Relaxed structures: W2S3Te

The S and Te atoms of W2S3Te were arranged in different patterns on the sites that they share. All patterns used one cell of 12 atoms with 8 of these sites, and the atoms and the lattice relaxed.

W2S3Te (P3m1), P3m1 order with 20% unlike pairs, relaxed in PBE+D3(BJ) (GPAW):
{"group": "P3m1", "cell": {"a": 3.231, "c": 12.509}, "sites": [["S", "1a", 0, 0, 0.8893], ["S", "1b", "1/3", "2/3", 0.12], ["S", "1b", "1/3", "2/3", 0.3677], ["Te", "1a", 0, 0, 0.6113], ["W", "1a", 0, 0, 0.2439], ["W", "1b", "1/3", "2/3", 0.7678]]}
